Relaxed structures: Sc3PtAu2In3

In Sc3PtAu2In3, one In atom in 9 was replaced by Mg or Zn. All runs used one cell of 27 atoms, in which the atoms and the lattice relaxed.

Sc3PtAu2In3 (P31m), relaxed in r2SCAN:
{"group": "P31m", "cell": {"a": 7.628, "c": 3.573}, "sites": [["Au", "2b", "1/3", "2/3", 0.4999], ["In", "3c", 0, 0.7293, 0.5001], ["Pt", "1a", 0, 0, 0.0001], ["Sc", "3c", 0, 0.3902, 0]]}

Sc3PtAu2In3 (P31m), relaxed in PBEsol:
{"group": "P31m", "cell": {"a": 7.594, "c": 3.519}, "sites": [["Au", "2b", "1/3", "2/3", 0.4999], ["In", "3c", 0, 0.7277, 0.5001], ["Pt", "1a", 0, 0, 0.0001], ["Sc", "3c", 0, 0.3895, 0]]}

Sc3PtAu2In3 (P31m), relaxed in HSE06:
{"group": "P31m", "cell": {"a": 7.65, "c": 3.552}, "sites": [["Au", "2b", "1/3", "2/3", 0.4998], ["In", "3c", 0, 0.7291, 0.5001], ["Pt", "1a", 0, 0, 0.0001], ["Sc", "3c", 0, 0.3887, 0]]}

Mg substituting for In in Sc3PtAu2In3 (P31m), 1 in 9, relaxed in r2SCAN:
27
Lattice="-3.7859 6.5954 3.6048 -3.7859 -6.5954 3.6048 7.5733 0 3.6063" pbc="T T T"
Pt 0.001 0 0.038
Sc -1.499 -2.575 3.6
Pt -0.021 0 3.58
Sc 2.976 0 3.58
Sc -1.499 2.575 3.6
In -2.752 -4.798 5.417
Au 0.056 -4.449 5.399
Au -3.802 -2.193 5.418
Au 3.778 -2.201 5.408
In 1.002 -1.782 5.378
In -2.045 0 5.423
In 5.509 0 5.376
In 1.002 1.782 5.378
Au -3.802 2.193 5.418
Au 3.778 2.201 5.408
Au 0.056 4.449 5.399
In -2.752 4.798 5.417
Sc 2.283 -3.988 7.22
Sc -1.479 -2.574 7.205
Sc -4.574 0 7.235
Pt 0.002 0 7.199
Sc 2.962 0 7.211
Sc -1.479 2.574 7.205
Sc 2.283 3.988 7.22
In 0.987 -1.757 9.033
Mg -1.938 0 9.032
In 0.987 1.757 9.033

Mg substituting for In in Sc3PtAu2In3 (P31m), 1 in 9, relaxed in PBEsol:
27
Lattice="-3.7736 6.5671 3.5464 -3.7736 -6.5671 3.5464 7.549 0 3.5482" pbc="T T T"
Pt -0.002 0 0.038
Sc -1.489 -2.559 3.541
Pt -0.016 0 3.523
Sc 2.954 0 3.526
Sc -1.489 2.559 3.541
In -2.737 -4.766 5.328
Au 0.05 -4.425 5.309
Au -3.788 -2.183 5.333
Au 3.767 -2.192 5.319
In 1.008 -1.786 5.293
In -2.05 0 5.332
In 5.479 0 5.295
In 1.008 1.786 5.293
Au -3.788 2.183 5.333
Au 3.767 2.192 5.319
Au 0.05 4.425 5.309
In -2.737 4.766 5.328
Sc 2.283 -3.977 7.105
Sc -1.467 -2.558 7.088
Sc -4.575 0 7.114
Pt 0.003 0 7.082
Sc 2.946 0 7.094
Sc -1.467 2.558 7.088
Sc 2.283 3.977 7.105
In 0.994 -1.761 8.887
Mg -1.954 0 8.884
In 0.994 1.761 8.887

Mg substituting for In in Sc3PtAu2In3 (P31m), 1 in 9, relaxed in HSE06:
27
Lattice="-3.7997 6.6176 3.5817 -3.7997 -6.6176 3.5817 7.6009 0 3.5833" pbc="T T T"
Pt 0 0 0.038
Sc -1.497 -2.575 3.576
Pt -0.013 0 3.555
Sc 2.978 0 3.557
Sc -1.497 2.575 3.576
In 1.008 -1.787 5.346
In 5.529 0 5.348
In 1.008 1.787 5.346
In -2.763 -4.811 5.379
Au 0.046 -4.451 5.365
Au -3.813 -2.2 5.382
Au 3.792 -2.209 5.372
In -2.049 0 5.383
Au -3.813 2.2 5.382
Au 3.792 2.209 5.372
Au 0.046 4.451 5.365
In -2.763 4.811 5.379
Sc 2.294 -4.012 7.172
Sc -1.482 -2.573 7.161
Sc -4.596 0 7.189
Pt 0.001 0 7.157
Sc 2.965 0 7.165
Sc -1.482 2.573 7.161
Sc 2.294 4.012 7.172
In 0.996 -1.764 8.977
Mg -1.957 0 8.976
In 0.996 1.764 8.977

Zn substituting for In in Sc3PtAu2In3 (P31m), 1 in 9, relaxed in r2SCAN:
27
Lattice="-3.7879 6.5608 3.5847 -3.7879 -6.5608 3.5847 7.5753 0 3.5841" pbc="T T T"
Sc -1.451 -2.583 3.58
Pt 0.028 0 3.575
Sc 3.016 0 3.56
Sc -1.451 2.583 3.58
In -2.757 -4.818 5.327
Au -3.77 -2.201 5.342
Au -3.77 2.201 5.342
In -2.757 4.818 5.327
Au 0.032 -4.41 5.384
Au 3.776 -2.187 5.402
In 1 -1.746 5.422
In -2.023 0 5.361
In 5.535 0 5.387
In 1 1.746 5.422
Au 3.776 2.187 5.402
Au 0.032 4.41 5.384
Sc 2.27 -4.055 7.134
Sc 2.27 4.055 7.134
Sc -1.515 -2.535 7.207
Sc -4.51 0 7.191
Sc 2.962 0 7.178
Sc -1.515 2.535 7.207
Pt -0.092 0 7.261
In 1.043 -1.784 8.965
Zn -2.09 0 8.969
In 1.043 1.784 8.965
Pt -0.091 0 10.671

Zn substituting for In in Sc3PtAu2In3 (P31m), 1 in 9, relaxed in PBEsol:
27
Lattice="-3.7746 6.5366 3.523 -3.7746 -6.5366 3.523 7.549 0 3.5227" pbc="T T T"
Sc -1.436 -2.566 3.519
Pt 0.027 0 3.515
Sc 2.994 0 3.503
Sc -1.436 2.566 3.519
In -2.743 -4.794 5.229
Au -3.752 -2.195 5.241
Au -3.752 2.195 5.241
In -2.743 4.794 5.229
Au 0.027 -4.392 5.294
Au 3.762 -2.174 5.315
In 1.001 -1.748 5.339
In -2.026 0 5.277
In 5.507 0 5.289
In 1.001 1.748 5.339
Au 3.762 2.174 5.315
Au 0.027 4.392 5.294
Sc 2.268 -4.051 7.009
Sc 2.268 4.051 7.009
Sc -1.51 -2.526 7.085
Sc -4.507 0 7.06
Sc 2.945 0 7.059
Sc -1.51 2.526 7.085
Pt -0.091 0 7.155
In 1.053 -1.801 8.807
Zn -2.108 0 8.814
In 1.053 1.801 8.807
Pt -0.087 0 10.468

Zn substituting for In in Sc3PtAu2In3 (P31m), 1 in 9, relaxed in HSE06:
27
Lattice="-3.8001 6.5869 3.5644 -3.8001 -6.5869 3.5644 7.6 0 3.5642" pbc="T T T"
Sc 3.017 0 3.541
Sc -1.459 -2.583 3.561
Pt 0.021 0 3.554
Sc -1.459 2.583 3.561
In -2.768 -4.829 5.309
Au -3.787 -2.207 5.314
In -2.032 0 5.338
Au -3.787 2.207 5.314
In -2.768 4.829 5.309
Au 0.026 -4.421 5.353
Au 3.79 -2.195 5.369
In 1.006 -1.757 5.382
In 5.551 0 5.351
In 1.006 1.757 5.382
Au 3.79 2.195 5.369
Au 0.026 4.421 5.353
Sc 2.285 -4.075 7.094
Sc -4.54 0 7.15
Sc 2.964 0 7.137
Sc 2.285 4.075 7.094
Sc -1.513 -2.536 7.165
Pt -0.072 0 7.209
Sc -1.513 2.536 7.165
In 1.043 -1.791 8.914
Zn -2.089 0 8.919
In 1.043 1.791 8.914
Pt -0.069 0 10.625
